Trigonal TaHf2S4Se2 from first principles

This crystal was derived from TaSn2S4Se2 (P-3m1; itself made from SnS2 by substitution) by replacing Sn by Hf.

The geometry is from PBE+D3(BJ) (GPAW, 550 eV cutoff) under symmetry constraints.

Computing times, on virtual CPUs of a shared server
Method | k-points | One run
PBE+D3(BJ) (GPAW) | 11×11×2 | 2.3 min on 2 CPUs
One run is the wall time to compute the 9-atom cell from scratch, at fixed geometry with those k-points, plus any analysis of its bands, orbitals and charges, which differs between methods.

The density of states is a broadened average over interpolated bands, and can be 20% or more from the value at the Fermi level itself. The formation energy's elemental references include the S8 molecule.

The crystal is trigonal (P-3m1). Its primitive cell in extended XYZ format, in Å:
9
Lattice="3.5534 0 0 -1.7767 3.0773 0 0 0 17.5945" pbc="T T T"
S 1.777 1.026 16.148
S 0 2.052 1.447
S 0 2.052 7.389
S 1.777 1.026 10.205
Se 0 2.052 13.343
Se 1.777 1.026 4.252
Hf 0 0 11.664
Hf 0 0 5.931
Ta 0 0 0

Property | PBE+D3(BJ)
Formation energy (eV/atom) | −1.359
Volume per atom (Å³) | 21.38
Density of states at E_F (states/eV per atom) | 0.28

It has no band gap in PBE+D3(BJ), and the states at the Fermi level are mainly Ta d.